Relaxed structures: ScAlN2

Biaxial strain was applied to ScAlN2 in the (110) plane. Positive strain is tensile. The atoms and the rest of the lattice relaxed, so that the only stress is the imposed one.

ScAlN2 (I41/amd), relaxed in HSE06 (VASP):
{"group": "I4_1/amd", "origin": 2, "cell": {"a": 4.364, "c": 8.349}, "sites": [["Al", "4b", 0, 0.25, 0.375], ["N", "8e", 0, 0.25, 0.1376], ["Sc", "4a", 0, 0.25, 0.875]]}

ScAlN2 (I41/amd), relaxed in r2SCAN+rVV10 (VASP):
{"group": "I4_1/amd", "origin": 2, "cell": {"a": 4.365, "c": 8.362}, "sites": [["Al", "4b", 0, 0.25, 0.375], ["N", "8e", 0, 0.25, 0.138], ["Sc", "4a", 0, 0.25, 0.875]]}

ScAlN2 (I41/amd), relaxed in mBEEF (VASP):
{"group": "I4_1/amd", "origin": 2, "cell": {"a": 4.378, "c": 8.345}, "sites": [["Al", "4b", 0, 0.25, 0.375], ["N", "8e", 0, 0.25, 0.1389], ["Sc", "4a", 0, 0.25, 0.875]]}

ScAlN2 (I41/amd), -1.5% biaxial strain in the (110) plane, relaxed in HSE06 (VASP):
{"group": "Fddd", "origin": 2, "cell": {"a": 6.078, "b": 6.219, "c": 8.224}, "sites": [["Al", "8a", 0.125, 0.125, 0.125], ["N", "16g", 0.125, 0.125, 0.3623], ["Sc", "8b", 0.125, 0.125, 0.625]]}

ScAlN2 (I41/amd), -1.5% biaxial strain in the (110) plane, relaxed in PBEsol (VASP):
{"group": "Fddd", "origin": 2, "cell": {"a": 6.066, "b": 6.209, "c": 8.227}, "sites": [["Al", "8a", 0.125, 0.125, 0.125], ["N", "16g", 0.125, 0.125, 0.3631], ["Sc", "8b", 0.125, 0.125, 0.625]]}

ScAlN2 (I41/amd), -1.5% biaxial strain in the (110) plane, relaxed in r2SCAN (VASP):
{"group": "Fddd", "origin": 2, "cell": {"a": 6.092, "b": 6.232, "c": 8.242}, "sites": [["Al", "8a", 0.125, 0.125, 0.125], ["N", "16g", 0.125, 0.125, 0.3619], ["Sc", "8b", 0.125, 0.125, 0.625]]}

ScAlN2 (I41/amd), -1.5% biaxial strain in the (110) plane, relaxed in r2SCAN+rVV10 (VASP):
{"group": "Fddd", "origin": 2, "cell": {"a": 6.08, "b": 6.22, "c": 8.236}, "sites": [["Al", "8a", 0.125, 0.125, 0.125], ["N", "16g", 0.125, 0.125, 0.362], ["Sc", "8b", 0.125, 0.125, 0.625]]}

ScAlN2 (I41/amd), -1.5% biaxial strain in the (110) plane, relaxed in mBEEF (VASP):
{"group": "Fddd", "origin": 2, "cell": {"a": 6.098, "b": 6.238, "c": 8.22}, "sites": [["Al", "8a", 0.125, 0.125, 0.125], ["N", "16g", 0.125, 0.125, 0.3611], ["Sc", "8b", 0.125, 0.125, 0.625]]}

ScAlN2 (I41/amd), -3% biaxial strain in the (110) plane, relaxed in HSE06 (VASP):
{"group": "Fddd", "origin": 2, "cell": {"a": 5.986, "b": 6.272, "c": 8.099}, "sites": [["Al", "8a", 0.125, 0.125, 0.125], ["N", "16g", 0.125, 0.125, 0.3622], ["Sc", "8b", 0.125, 0.125, 0.625]]}

ScAlN2 (I41/amd), -3% biaxial strain in the (110) plane, relaxed in PBEsol (VASP):
{"group": "Fddd", "origin": 2, "cell": {"a": 5.974, "b": 6.265, "c": 8.102}, "sites": [["Al", "8a", 0.125, 0.125, 0.125], ["N", "16g", 0.125, 0.125, 0.3629], ["Sc", "8b", 0.125, 0.125, 0.625]]}

ScAlN2 (I41/amd), -3% biaxial strain in the (110) plane, relaxed in r2SCAN (VASP):
{"group": "Fddd", "origin": 2, "cell": {"a": 5.999, "b": 6.286, "c": 8.117}, "sites": [["Al", "8a", 0.125, 0.125, 0.125], ["N", "16g", 0.125, 0.125, 0.3618], ["Sc", "8b", 0.125, 0.125, 0.625]]}

ScAlN2 (I41/amd), -3% biaxial strain in the (110) plane, relaxed in r2SCAN+rVV10 (VASP):
{"group": "Fddd", "origin": 2, "cell": {"a": 5.987, "b": 6.274, "c": 8.111}, "sites": [["Al", "8a", 0.125, 0.125, 0.125], ["N", "16g", 0.125, 0.125, 0.3619], ["Sc", "8b", 0.125, 0.125, 0.625]]}

ScAlN2 (I41/amd), -3% biaxial strain in the (110) plane, relaxed in mBEEF (VASP):
{"group": "Fddd", "origin": 2, "cell": {"a": 6.006, "b": 6.29, "c": 8.094}, "sites": [["Al", "8a", 0.125, 0.125, 0.125], ["N", "16g", 0.125, 0.125, 0.3611], ["Sc", "8b", 0.125, 0.125, 0.625]]}

ScAlN2 (I41/amd), -4.5% biaxial strain in the (110) plane, relaxed in HSE06 (VASP):
{"group": "Fddd", "origin": 2, "cell": {"a": 5.893, "b": 6.333, "c": 7.973}, "sites": [["Al", "8a", 0.125, 0.125, 0.125], ["N", "16g", 0.125, 0.125, 0.3621], ["Sc", "8b", 0.125, 0.125, 0.625]]}

ScAlN2 (I41/amd), -4.5% biaxial strain in the (110) plane, relaxed in PBEsol (VASP):
{"group": "Fddd", "origin": 2, "cell": {"a": 5.882, "b": 6.328, "c": 7.976}, "sites": [["Al", "8a", 0.125, 0.125, 0.125], ["N", "16g", 0.125, 0.125, 0.3628], ["Sc", "8b", 0.125, 0.125, 0.625]]}

ScAlN2 (I41/amd), -4.5% biaxial strain in the (110) plane, relaxed in r2SCAN (VASP):
{"group": "Fddd", "origin": 2, "cell": {"a": 5.906, "b": 6.346, "c": 7.991}, "sites": [["Al", "8a", 0.125, 0.125, 0.125], ["N", "16g", 0.125, 0.125, 0.3617], ["Sc", "8b", 0.125, 0.125, 0.625]]}

ScAlN2 (I41/amd), -4.5% biaxial strain in the (110) plane, relaxed in r2SCAN+rVV10 (VASP):
{"group": "Fddd", "origin": 2, "cell": {"a": 5.895, "b": 6.334, "c": 7.985}, "sites": [["Al", "8a", 0.125, 0.125, 0.125], ["N", "16g", 0.125, 0.125, 0.3618], ["Sc", "8b", 0.125, 0.125, 0.625]]}

ScAlN2 (I41/amd), -4.5% biaxial strain in the (110) plane, relaxed in mBEEF (VASP):
{"group": "Fddd", "origin": 2, "cell": {"a": 5.913, "b": 6.35, "c": 7.969}, "sites": [["Al", "8a", 0.125, 0.125, 0.125], ["N", "16g", 0.125, 0.125, 0.361], ["Sc", "8b", 0.125, 0.125, 0.625]]}

ScAlN2 (I41/amd), -4.5% biaxial strain in the (110) plane, other dimensions held, relaxed in HSE06 (VASP):
{"group": "Fddd", "origin": 2, "cell": {"a": 5.893, "b": 6.171, "c": 7.973}, "sites": [["Al", "8a", 0.125, 0.125, 0.125], ["N", "16g", 0.125, 0.125, 0.3623], ["Sc", "8b", 0.125, 0.125, 0.625]]}

ScAlN2 (I41/amd), -4.5% biaxial strain in the (110) plane, other dimensions held, relaxed in PBEsol (VASP):
{"group": "Fddd", "origin": 2, "cell": {"a": 5.882, "b": 6.159, "c": 7.976}, "sites": [["Al", "8a", 0.125, 0.125, 0.125], ["N", "16g", 0.125, 0.125, 0.363], ["Sc", "8b", 0.125, 0.125, 0.625]]}

ScAlN2 (I41/amd), -4.5% biaxial strain in the (110) plane, other dimensions held, relaxed in r2SCAN (VASP):
{"group": "Fddd", "origin": 2, "cell": {"a": 5.906, "b": 6.185, "c": 7.991}, "sites": [["Al", "8a", 0.125, 0.125, 0.125], ["N", "16g", 0.125, 0.125, 0.3619], ["Sc", "8b", 0.125, 0.125, 0.625]]}

ScAlN2 (I41/amd), -4.5% biaxial strain in the (110) plane, other dimensions held, relaxed in r2SCAN+rVV10 (VASP):
{"group": "Fddd", "origin": 2, "cell": {"a": 5.895, "b": 6.172, "c": 7.985}, "sites": [["Al", "8a", 0.125, 0.125, 0.125], ["N", "16g", 0.125, 0.125, 0.362], ["Sc", "8b", 0.125, 0.125, 0.625]]}

ScAlN2 (I41/amd), -4.5% biaxial strain in the (110) plane, other dimensions held, relaxed in mBEEF (VASP):
{"group": "Fddd", "origin": 2, "cell": {"a": 5.913, "b": 6.191, "c": 7.969}, "sites": [["Al", "8a", 0.125, 0.125, 0.125], ["N", "16g", 0.125, 0.125, 0.3613], ["Sc", "8b", 0.125, 0.125, 0.625]]}
